Relaxed structures: CdSe

Superlattices of CdSe and ZnSe were built with (0001) interfaces. Each has n planes of Cd and then n of Zn, and n was varied. Each stands free: its atoms and lattice relaxed, so the two kinds of layer share one in-plane lattice. The two pure crystals are given unstrained, in the same structure.

CdSe (P63mc), relaxed in r2SCAN+D4 (our DFT code):
{"group": "P6_3mc", "cell": {"a": 4.323, "c": 7.052}, "sites": [["Cd", "2b", "1/3", "2/3", 0.0005], ["Se", "2b", "1/3", "2/3", 0.3763]]}

ZnCdSe2 (P3m1), 1 + 1 superlattice, relaxed in r2SCAN (our DFT code):
{"group": "P3m1", "cell": {"a": 4.153, "c": 6.884}, "sites": [["Cd", "1c", "2/3", "1/3", 0.5069], ["Se", "1b", "1/3", "2/3", 0.3557], ["Se", "1c", "2/3", "1/3", 0.8912], ["Zn", "1b", "1/3", "2/3", 0.9999]]}

ZnCdSe2 (P3m1), 1 + 1 superlattice, relaxed in PBEsol (our DFT code):
{"group": "P3m1", "cell": {"a": 4.124, "c": 6.83}, "sites": [["Cd", "1c", "2/3", "1/3", 0.507], ["Se", "1b", "1/3", "2/3", 0.3562], ["Se", "1c", "2/3", "1/3", 0.8911], ["Zn", "1b", "1/3", "2/3", 0.9992]]}

ZnCdSe2 (P3m1), 1 + 1 superlattice, relaxed in LDA (Quantum ESPRESSO):
{"group": "P3m1", "cell": {"a": 4.069, "c": 6.754}, "sites": [["Cd", "1c", "2/3", "1/3", 0.508], ["Se", "1b", "1/3", "2/3", 0.3554], ["Se", "1c", "2/3", "1/3", 0.8914], ["Zn", "1b", "1/3", "2/3", 0.9989]]}

ZnCdSe2 (P3m1), 1 + 1 superlattice, relaxed in r2SCAN+D4 (our DFT code):
{"group": "P3m1", "cell": {"a": 4.135, "c": 6.862}, "sites": [["Cd", "1c", "2/3", "1/3", 0.5074], ["Se", "1b", "1/3", "2/3", 0.3554], ["Se", "1c", "2/3", "1/3", 0.8912], ["Zn", "1b", "1/3", "2/3", 0.9996]]}

ZnCdSe2 (P3m1), 2 + 2 superlattice, relaxed in r2SCAN (our DFT code):
{"group": "P3m1", "cell": {"a": 4.153, "c": 13.779}, "sites": [["Cd", "1b", "1/3", "2/3", 0.4947], ["Cd", "1c", "2/3", "1/3", 0.7618], ["Se", "1b", "1/3", "2/3", 0.1873], ["Se", "1b", "1/3", "2/3", 0.6859], ["Se", "1c", "2/3", "1/3", 0.4195], ["Se", "1c", "2/3", "1/3", 0.9539], ["Zn", "1b", "1/3", "2/3", 0.0089], ["Zn", "1c", "2/3", "1/3", 0.2416]]}

ZnCdSe2 (P3m1), 2 + 2 superlattice, relaxed in PBEsol (our DFT code):
{"group": "P3m1", "cell": {"a": 4.124, "c": 13.671}, "sites": [["Cd", "1b", "1/3", "2/3", 0.4949], ["Cd", "1c", "2/3", "1/3", 0.7617], ["Se", "1b", "1/3", "2/3", 0.1874], ["Se", "1b", "1/3", "2/3", 0.6861], ["Se", "1c", "2/3", "1/3", 0.4199], ["Se", "1c", "2/3", "1/3", 0.9536], ["Zn", "1b", "1/3", "2/3", 0.0083], ["Zn", "1c", "2/3", "1/3", 0.2416]]}

ZnCdSe2 (P3m1), 2 + 2 superlattice, relaxed in r2SCAN+D4 (our DFT code):
{"group": "P3m1", "cell": {"a": 4.134, "c": 13.737}, "sites": [["Cd", "1b", "1/3", "2/3", 0.4948], ["Cd", "1c", "2/3", "1/3", 0.7622], ["Se", "1b", "1/3", "2/3", 0.1873], ["Se", "1b", "1/3", "2/3", 0.6858], ["Se", "1c", "2/3", "1/3", 0.4192], ["Se", "1c", "2/3", "1/3", 0.954], ["Zn", "1b", "1/3", "2/3", 0.0089], ["Zn", "1c", "2/3", "1/3", 0.2415]]}

ZnCdSe2 (P3m1), 3 + 3 superlattice, relaxed in r2SCAN (our DFT code):
{"group": "P3m1", "cell": {"a": 4.152, "c": 20.678}, "sites": [["Cd", "1b", "1/3", "2/3", 0.6687], ["Cd", "1c", "2/3", "1/3", 0.4909], ["Cd", "1c", "2/3", "1/3", 0.8468], ["Se", "1b", "1/3", "2/3", 0.1304], ["Se", "1b", "1/3", "2/3", 0.4407], ["Se", "1b", "1/3", "2/3", 0.7962], ["Se", "1c", "2/3", "1/3", 0.286], ["Se", "1c", "2/3", "1/3", 0.6183], ["Se", "1c", "2/3", "1/3", 0.9748], ["Zn", "1b", "1/3", "2/3", 0.0114], ["Zn", "1b", "1/3", "2/3", 0.3222], ["Zn", "1c", "2/3", "1/3", 0.167]]}

ZnCdSe2 (P3m1), 3 + 3 superlattice, relaxed in r2SCAN+D4 (our DFT code):
{"group": "P3m1", "cell": {"a": 4.134, "c": 20.614}, "sites": [["Cd", "1b", "1/3", "2/3", 0.6689], ["Cd", "1c", "2/3", "1/3", 0.4909], ["Cd", "1c", "2/3", "1/3", 0.8471], ["Se", "1b", "1/3", "2/3", 0.1304], ["Se", "1b", "1/3", "2/3", 0.4405], ["Se", "1b", "1/3", "2/3", 0.7962], ["Se", "1c", "2/3", "1/3", 0.2859], ["Se", "1c", "2/3", "1/3", 0.6182], ["Se", "1c", "2/3", "1/3", 0.9749], ["Zn", "1b", "1/3", "2/3", 0.0115], ["Zn", "1b", "1/3", "2/3", 0.3221], ["Zn", "1c", "2/3", "1/3", 0.167]]}

ZnCdSe2 (P3m1), 4 + 4 superlattice, relaxed in r2SCAN (our DFT code):
{"group": "P3m1", "cell": {"a": 4.152, "c": 27.571}, "sites": [["Cd", "1b", "1/3", "2/3", 0.489], ["Cd", "1b", "1/3", "2/3", 0.7558], ["Cd", "1c", "2/3", "1/3", 0.6224], ["Cd", "1c", "2/3", "1/3", 0.8893], ["Se", "1b", "1/3", "2/3", 0.102], ["Se", "1b", "1/3", "2/3", 0.3353], ["Se", "1b", "1/3", "2/3", 0.5846], ["Se", "1b", "1/3", "2/3", 0.8514], ["Se", "1c", "2/3", "1/3", 0.2186], ["Se", "1c", "2/3", "1/3", 0.4514], ["Se", "1c", "2/3", "1/3", 0.718], ["Se", "1c", "2/3", "1/3", 0.9853], ["Zn", "1b", "1/3", "2/3", 0.0127], ["Zn", "1b", "1/3", "2/3", 0.2461], ["Zn", "1c", "2/3", "1/3", 0.1294], ["Zn", "1c", "2/3", "1/3", 0.3625]]}

ZnCdSe2 (P3m1), 4 + 4 superlattice, relaxed in PBEsol (our DFT code):
{"group": "P3m1", "cell": {"a": 4.123, "c": 27.354}, "sites": [["Cd", "1b", "1/3", "2/3", 0.4893], ["Cd", "1b", "1/3", "2/3", 0.7557], ["Cd", "1c", "2/3", "1/3", 0.6225], ["Cd", "1c", "2/3", "1/3", 0.889], ["Se", "1b", "1/3", "2/3", 0.1018], ["Se", "1b", "1/3", "2/3", 0.3356], ["Se", "1b", "1/3", "2/3", 0.5848], ["Se", "1b", "1/3", "2/3", 0.8512], ["Se", "1c", "2/3", "1/3", 0.2187], ["Se", "1c", "2/3", "1/3", 0.4518], ["Se", "1c", "2/3", "1/3", 0.718], ["Se", "1c", "2/3", "1/3", 0.985], ["Zn", "1b", "1/3", "2/3", 0.0123], ["Zn", "1b", "1/3", "2/3", 0.2461], ["Zn", "1c", "2/3", "1/3", 0.1292], ["Zn", "1c", "2/3", "1/3", 0.3626]]}

ZnCdSe2 (P3m1), 4 + 4 superlattice, relaxed in r2SCAN+D4 (our DFT code):
{"group": "P3m1", "cell": {"a": 4.134, "c": 27.487}, "sites": [["Cd", "1b", "1/3", "2/3", 0.489], ["Cd", "1b", "1/3", "2/3", 0.7559], ["Cd", "1c", "2/3", "1/3", 0.6224], ["Cd", "1c", "2/3", "1/3", 0.8895], ["Se", "1b", "1/3", "2/3", 0.102], ["Se", "1b", "1/3", "2/3", 0.3352], ["Se", "1b", "1/3", "2/3", 0.5844], ["Se", "1b", "1/3", "2/3", 0.8514], ["Se", "1c", "2/3", "1/3", 0.2186], ["Se", "1c", "2/3", "1/3", 0.4512], ["Se", "1c", "2/3", "1/3", 0.7179], ["Se", "1c", "2/3", "1/3", 0.9854], ["Zn", "1b", "1/3", "2/3", 0.0128], ["Zn", "1b", "1/3", "2/3", 0.2461], ["Zn", "1c", "2/3", "1/3", 0.1294], ["Zn", "1c", "2/3", "1/3", 0.3623]]}

ZnSe (P63mc), relaxed in LDA (Quantum ESPRESSO):
{"group": "P6_3mc", "cell": {"a": 3.926, "c": 6.456}, "sites": [["Se", "2b", "1/3", "2/3", 0.3753], ["Zn", "2b", "1/3", "2/3", 0.0015]]}

ZnSe (P63mc), relaxed in r2SCAN+D4 (our DFT code):
{"group": "P6_3mc", "cell": {"a": 3.984, "c": 6.547}, "sites": [["Se", "2b", "1/3", "2/3", 0.3754], ["Zn", "2b", "1/3", "2/3", 0.0014]]}
